Cubic Cu4AlSn from first principles

This crystal was built from Cu4ZnSn (R3m) by replacing Zn by Al.

r2SCAN: meta-GGA DFT (our DFT code), gave the structure
PBEsol: plane-wave DFT (our DFT code), relaxed for itself

Computing times, on virtual CPUs of a shared Intel Xeon server
Method | k-points | One run
r2SCAN (our DFT code) | 9×9×9 | 96 s on 1 CPU
PBEsol (our DFT code) | 9×9×9 | 78 s on 1 CPU
MN15-L (VASP) | 9×9×9 | not given
SCAN (VASP) | 9×9×9 | not given
HSE06 (our DFT code) | 7×7×7 | 2.4 min on 4 CPUs
One run is the wall time to compute the 6-atom cell from scratch, at fixed geometry with those k-points, plus any analysis of its bands, orbitals and charges, which differs between methods.

The plasma energy is the unscreened one, from the bands' slopes on the Fermi surface, which was sampled on a fine grid of its own, and not on the k-mesh. It is not the plasmon's energy, which is shifted by transitions between bands. Among metals that have been measured, Drude fits to optical data mostly come within 10% of such values for simple and noble metals. They are up to about 40% lower for transition metals and their compounds, and lower still for strongly correlated ones. The product ρλ of resistivity and mean free path follows from the Fermi surface alone, which was sampled on a fine grid of its own, and not on the k-mesh. It assumes one mean free path λ for all electrons, and gives neither ρ nor λ by itself. The smaller it is, the less resistivity a thin film's or wire's surfaces add. As a guide to real films it is rough: among metals that have been measured, fits to resistivity against thickness match it for some, and are larger for most, at times tenfold.

The crystal is cubic (F-43m). Its primitive cell in extended XYZ format, in Å:
6
Lattice="2.4531 1.4163 4.0058 -2.4531 1.4163 4.0058 0 -2.8325 4.0058" pbc="T T T"
Cu 0 0 0.004
Cu -1.233 0.712 2.017
Cu 0 -1.423 2.017
Cu 1.233 0.712 2.017
Al 0 0 7.522
Sn 0 0 4.518

Property | r2SCAN | PBEsol
Formation energy (eV/atom) | 0.003 | −0.046
Volume per atom (Å³) | 13.92 | 13.84
Drude plasma energy (mean over directions), in eV | 6.34 | 6.18
Resistivity times mean free path, ρλ (mean over directions), in 10⁻¹⁶ Ω m² | 12.3 | 12.5

It has no band gap in r2SCAN. It has none in HSE06 either.

At 0 K, PBEsol finds an imaginary vibration in a supercell of 162 atoms, which may only come from too few k-points.